Relaxed structures: VO2

Films of VO2 with (001) faces were cut to different thicknesses. Each has the bulk's composition, and bare surfaces. The in-plane lattice was held at the bulk's, and all atoms relaxed.

The (001) surface of VO2 (P42/mnm), 4.3 Å film, spin-polarized, relaxed in PBE (Quantum ESPRESSO):
9
Lattice="4.5859 0 0 0 4.5859 0 0 0 15.8431" pbc="T T F"
O 3.557 1.028 6.543
O 1.028 3.557 6.543
V 2.293 2.293 6.743
V 0 0 7.922
O 1.307 1.307 7.922
O 3.279 3.279 7.922
V 2.293 2.293 9.1
O 3.557 1.028 9.3
O 1.028 3.557 9.3

The (001) surface of VO2 (P42/mnm), 5.7 Å film, spin-polarized, relaxed in PBE (Quantum ESPRESSO):
12
Lattice="4.5859 0 0 0 4.5859 0 0 0 17.2647" pbc="T T F"
O 3.56 1.026 6.384
O 1.026 3.56 6.384
V 2.293 2.293 6.865
V 0 0 7.472
O 1.34 1.34 7.975
O 3.246 3.246 7.975
O 3.633 0.953 9.29
O 0.953 3.633 9.29
V 2.293 2.293 9.793
V 0 0 10.4
O 1.267 1.267 10.88
O 3.319 3.319 10.88
